Relaxed structures: Ca2Cr3O8

One point defect at a time was put into Ca2Cr3O8: O vacancy (site 2 of 3); Ca vacancy; Cr-on-Ca antisite. The perfect cell has 26 atoms. Its lattice was held, and the atoms relaxed.

Ca2Cr3O8 (C2/m), spin-polarized, relaxed in r2SCAN:
{"group": "C2/m", "cell": {"a": 10.993, "b": 5.899, "c": 4.976, "beta": 110.11}, "sites": [["Ca", "4i", 0.2266, 0.5, 0.1703], ["Cr", "2a", 0, 0, 0], ["Cr", "4h", 0, 0.2619, 0.5], ["O", "4i", 0.0991, 0, 0.4075], ["O", "4i", 0.1019, 0.5, 0.4588], ["O", "8j", 0.0995, 0.2204, 0.8893]]}

A neutral O vacancy (site 2 of 3) in Ca2Cr3O8 (C2/m), 26-atom cell, spin-polarized, relaxed in r2SCAN:
25
Lattice="0 -5.8989 0 5.4963 2.9494 0.0156 -3.4475 0 9.336" pbc="T T T"
O 4.172 -1.617 0.561
O 4.172 1.617 0.561
Ca 2.218 -2.949 0.761
O 0.512 0 1.938
O 0.304 -2.949 2.139
Cr -0.697 -4.479 2.303
Cr -0.697 -1.42 2.303
O 3.449 -2.949 2.745
O -0.471 -4.563 4.19
O -0.471 -1.336 4.19
Ca 1.409 0 4.212
Cr 3.742 -2.949 4.683
O 2.465 -1.666 5.157
O 2.465 1.666 5.157
Ca 0.448 -2.949 5.507
O -1.348 0 6.556
O -1.408 -2.949 6.811
Cr 2.911 -1.41 6.997
Cr 2.911 1.41 6.997
O 1.66 0 7.092
O 1.649 -2.949 7.443
Ca -0.111 0 8.49
O -2.186 -4.584 8.823
O -2.186 -1.315 8.823
Cr 2.069 -2.949 9.29

A neutral O vacancy (site 2 of 3) in Ca2Cr3O8 (C2/m), 26-atom cell, spin-polarized, relaxed in PBEsol:
25
Lattice="0 -5.9014 0 5.4511 2.9507 0.0045 -3.4377 0 9.2683" pbc="T T T"
O 4.134 -1.628 0.533
O 4.134 1.628 0.533
Ca 2.193 -2.951 0.762
O 0.515 0 1.897
O 0.294 -2.951 2.141
Cr -0.719 -4.45 2.288
Cr -0.719 -1.451 2.288
O 3.394 -2.951 2.732
Ca 1.436 0 4.072
O -0.469 -4.577 4.154
O -0.469 -1.325 4.154
Cr 3.711 -2.951 4.639
O 2.42 -1.662 5.122
O 2.42 1.662 5.122
Ca 0.441 -2.951 5.441
O -1.363 0 6.515
O -1.403 -2.951 6.759
Cr 2.871 -1.403 6.945
Cr 2.871 1.403 6.945
O 1.651 0 7.067
O 1.626 -2.951 7.387
Ca -0.145 0 8.449
O -2.17 -4.59 8.755
O -2.17 -1.311 8.755
Cr 2.024 -2.951 9.232

A neutral Ca vacancy in Ca2Cr3O8 (C2/m), 26-atom cell, spin-polarized, relaxed in r2SCAN:
25
Lattice="0 -5.8989 0 5.4963 2.9494 0.0156 -3.4475 0 9.336" pbc="T T T"
Cr 0.012 0 0.005
O 4.235 -1.667 0.493
O 4.235 1.667 0.493
Ca 2.208 -2.949 0.829
O 0.284 0 1.865
O 0.352 -2.949 2.182
O 3.473 0 2.294
Cr -0.849 -4.341 2.356
Cr -0.849 -1.558 2.356
O 3.397 -2.949 2.784
O -0.588 -4.529 4.14
O -0.588 -1.37 4.14
Cr -1.683 0 4.665
O 2.49 -1.684 5.309
O 2.49 1.684 5.309
Ca 0.507 -2.949 5.414
O -1.287 0 6.579
O -1.361 -2.949 6.832
Cr 2.923 -1.389 6.98
Cr 2.923 1.389 6.98
O 1.767 0 7.291
O 1.683 -2.949 7.459
Ca -0.156 0 8.587
O -2.164 -4.607 8.826
O -2.164 -1.292 8.826

A neutral Ca vacancy in Ca2Cr3O8 (C2/m), 26-atom cell, spin-polarized, relaxed in PBEsol:
25
Lattice="0 -5.9014 0 5.4511 2.9507 0.0045 -3.4377 0 9.2683" pbc="T T T"
Cr 0.022 0 0.014
O 4.184 -1.669 0.493
O 4.184 1.669 0.493
Ca 2.189 -2.951 0.813
O 0.29 0 1.841
O 0.37 -2.951 2.205
Cr -0.84 -4.334 2.337
Cr -0.84 -1.568 2.337
O 3.446 0 2.263
O 3.373 -2.951 2.771
O -0.585 -4.548 4.1
O -0.585 -1.354 4.1
Cr -1.709 0 4.641
O 2.445 -1.682 5.244
O 2.445 1.682 5.244
Ca 0.49 -2.951 5.345
O -1.302 0 6.518
O -1.357 -2.951 6.792
Cr 2.88 -1.382 6.918
Cr 2.88 1.382 6.918
O 1.721 0 7.212
O 1.663 -2.951 7.4
Ca -0.174 0 8.53
O -2.153 -4.606 8.758
O -2.153 -1.296 8.758

A neutral Cr-on-Ca antisite in Ca2Cr3O8 (C2/m), 26-atom cell, spin-polarized, relaxed in r2SCAN:
26
Lattice="0 -5.8989 0 5.4963 2.9494 0.0156 -3.4475 0 9.336" pbc="T T T"
O 4.162 -1.641 0.559
O 4.162 1.641 0.559
Ca 2.164 -2.949 0.835
O 0.405 0 1.914
O 0.289 -2.949 2.16
Cr -0.835 -4.387 2.353
Cr -0.835 -1.512 2.353
O 3.423 -2.949 2.827
O 3.325 0 2.792
Cr 1.928 0 4.023
O -0.308 -4.652 4.183
O -0.308 -1.247 4.183
Cr -1.583 0 4.635
O 2.442 -1.501 5.049
O 2.442 1.501 5.049
Ca 0.501 -2.949 5.395
O -1.461 0 6.491
O -1.443 -2.949 6.736
Cr 2.865 -1.389 7.013
Cr 2.865 1.389 7.013
O 1.652 0 7.208
O 1.627 -2.949 7.396
Ca -0.188 0 8.556
O -2.196 -4.588 8.807
O -2.196 -1.31 8.807
Cr 2.013 -2.949 9.343

A neutral Cr-on-Ca antisite in Ca2Cr3O8 (C2/m), 26-atom cell, spin-polarized, relaxed in PBEsol:
26
Lattice="0 -5.9014 0 5.4511 2.9507 0.0045 -3.4377 0 9.2683" pbc="T T T"
O 4.109 -1.635 0.543
O 4.109 1.635 0.543
Ca 2.144 -2.951 0.802
O 0.364 0 1.891
O 0.269 -2.951 2.129
Cr -0.847 -4.385 2.342
Cr -0.847 -1.517 2.342
O 3.378 -2.951 2.771
O 3.293 0 2.796
Cr 1.88 0 4.017
O -0.289 -4.665 4.139
O -0.289 -1.236 4.139
Cr -1.615 0 4.595
O 2.422 -1.508 5.001
O 2.422 1.508 5.001
Ca 0.476 -2.951 5.349
O -1.454 0 6.467
O -1.404 -2.951 6.709
Cr 2.844 -1.388 6.957
Cr 2.844 1.388 6.957
O 1.634 0 7.119
O 1.616 -2.951 7.338
Ca -0.197 0 8.479
O -2.188 -4.594 8.743
O -2.188 -1.308 8.743
Cr 1.967 -2.951 9.266
